Relaxed structures: CuGaO2

Shear strain was applied to CuGaO2 between [1-100] and [0001]. The strain is the decrease of the right angle between them, in hundredths of a radian. Only the atoms relaxed in the strained cells.

CuGaO2 (R-3m), relaxed in SOGGA11 (VASP):
{"group": "R-3m", "cell": {"a": 2.968, "c": 17.537}, "sites": [["Cu", "3a", 0, 0, 0], ["Ga", "3b", 0, 0, 0.5], ["O", "6c", 0, 0, 0.1079]]}

CuGaO2 (R-3m), relaxed in PBEsol+D3 (SIESTA):
{"group": "R-3m", "cell": {"a": 2.951, "c": 17.228}, "sites": [["Cu", "3a", 0, 0, 0], ["Ga", "3b", 0, 0, 0.5], ["O", "6c", 0, 0, 0.1072]]}

CuGaO2 (R-3m), +1.12% shear strain between [1-100] and [0001], relaxed in HSE06 (VASP):
{"group": "C2/m", "cell": {"a": 5.169, "b": 2.984, "c": 5.96, "beta": 106.16}, "sites": [["Cu", "2a", 0, 0, 0], ["Ga", "2d", 0, 0.5, 0.5], ["O", "4i", 0.1101, 0, 0.3247]]}

CuGaO2 (R-3m), +1.12% shear strain between [1-100] and [0001], relaxed in PBEsol (VASP):
{"group": "C2/m", "cell": {"a": 5.151, "b": 2.974, "c": 5.948, "beta": 106.13}, "sites": [["Cu", "2a", 0, 0, 0], ["Ga", "2d", 0, 0.5, 0.5], ["O", "4i", 0.1095, 0, 0.3229]]}

CuGaO2 (R-3m), +1.12% shear strain between [1-100] and [0001], relaxed in r2SCAN (VASP):
{"group": "C2/m", "cell": {"a": 5.151, "b": 2.974, "c": 5.965, "beta": 106.09}, "sites": [["Cu", "2a", 0, 0, 0], ["Ga", "2d", 0, 0.5, 0.5], ["O", "4i", 0.1098, 0, 0.3238]]}

CuGaO2 (R-3m), +1.12% shear strain between [1-100] and [0001], relaxed in SOGGA11 (VASP):
{"group": "C2/m", "cell": {"a": 5.141, "b": 2.968, "c": 6.073, "beta": 105.75}, "sites": [["Cu", "2a", 0, 0, 0], ["Ga", "2d", 0, 0.5, 0.5], ["O", "4i", 0.1097, 0, 0.3238]]}

CuGaO2 (R-3m), +1.12% shear strain between [1-100] and [0001], relaxed in PBEsol+D3 (SIESTA):
{"group": "C2/m", "cell": {"a": 5.11, "b": 2.95, "c": 5.972, "beta": 105.93}, "sites": [["Cu", "2a", 0, 0, 0], ["Ga", "2d", 0, 0.5, 0.5], ["O", "4i", 0.1092, 0, 0.3215]]}

CuGaO2 (R-3m), +2.25% shear strain between [1-100] and [0001], relaxed in HSE06 (VASP):
{"group": "C2/m", "cell": {"a": 5.169, "b": 2.984, "c": 5.942, "beta": 105.56}, "sites": [["Cu", "2a", 0, 0, 0], ["Ga", "2d", 0, 0.5, 0.5], ["O", "4i", 0.112, 0, 0.3247]]}

CuGaO2 (R-3m), +2.25% shear strain between [1-100] and [0001], relaxed in PBEsol (VASP):
{"group": "C2/m", "cell": {"a": 5.151, "b": 2.974, "c": 5.93, "beta": 105.54}, "sites": [["Cu", "2a", 0, 0, 0], ["Ga", "2d", 0, 0.5, 0.5], ["O", "4i", 0.1114, 0, 0.3228]]}

CuGaO2 (R-3m), +2.25% shear strain between [1-100] and [0001], relaxed in r2SCAN (VASP):
{"group": "C2/m", "cell": {"a": 5.151, "b": 2.974, "c": 5.946, "beta": 105.49}, "sites": [["Cu", "2a", 0, 0, 0], ["Ga", "2d", 0, 0.5, 0.5], ["O", "4i", 0.1117, 0, 0.3237]]}

CuGaO2 (R-3m), +2.25% shear strain between [1-100] and [0001], relaxed in SOGGA11 (VASP):
{"group": "C2/m", "cell": {"a": 5.142, "b": 2.968, "c": 6.055, "beta": 105.15}, "sites": [["Cu", "2a", 0, 0, 0], ["Ga", "2d", 0, 0.5, 0.5], ["O", "4i", 0.1116, 0, 0.3237]]}

CuGaO2 (R-3m), +2.25% shear strain between [1-100] and [0001], relaxed in PBEsol+D3 (SIESTA):
{"group": "C2/m", "cell": {"a": 5.11, "b": 2.95, "c": 5.954, "beta": 105.33}, "sites": [["Cu", "2a", 0, 0, 0], ["Ga", "2d", 0, 0.5, 0.5], ["O", "4i", 0.1112, 0, 0.3214]]}

CuGaO2 (R-3m), +3.38% shear strain between [1-100] and [0001], relaxed in HSE06 (VASP):
{"group": "C2/m", "cell": {"a": 5.17, "b": 2.984, "c": 5.923, "beta": 104.97}, "sites": [["Cu", "2a", 0, 0, 0], ["Ga", "2d", 0, 0.5, 0.5], ["O", "4i", 0.1139, 0, 0.3246]]}

CuGaO2 (R-3m), +3.38% shear strain between [1-100] and [0001], relaxed in PBEsol (VASP):
{"group": "C2/m", "cell": {"a": 5.152, "b": 2.974, "c": 5.912, "beta": 104.94}, "sites": [["Cu", "2a", 0, 0, 0], ["Ga", "2d", 0, 0.5, 0.5], ["O", "4i", 0.1132, 0, 0.3227]]}

CuGaO2 (R-3m), +3.38% shear strain between [1-100] and [0001], relaxed in r2SCAN (VASP):
{"group": "C2/m", "cell": {"a": 5.152, "b": 2.974, "c": 5.928, "beta": 104.89}, "sites": [["Cu", "2a", 0, 0, 0], ["Ga", "2d", 0, 0.5, 0.5], ["O", "4i", 0.1136, 0, 0.3236]]}

CuGaO2 (R-3m), +3.38% shear strain between [1-100] and [0001], relaxed in SOGGA11 (VASP):
{"group": "C2/m", "cell": {"a": 5.142, "b": 2.968, "c": 6.036, "beta": 104.55}, "sites": [["Cu", "2a", 0, 0, 0], ["Ga", "2d", 0, 0.5, 0.5], ["O", "4i", 0.1136, 0, 0.3237]]}

CuGaO2 (R-3m), +3.38% shear strain between [1-100] and [0001], relaxed in PBEsol+D3 (SIESTA):
{"group": "C2/m", "cell": {"a": 5.111, "b": 2.95, "c": 5.935, "beta": 104.73}, "sites": [["Cu", "2a", 0, 0, 0], ["Ga", "2d", 0, 0.5, 0.5], ["O", "4i", 0.1132, 0, 0.3214]]}
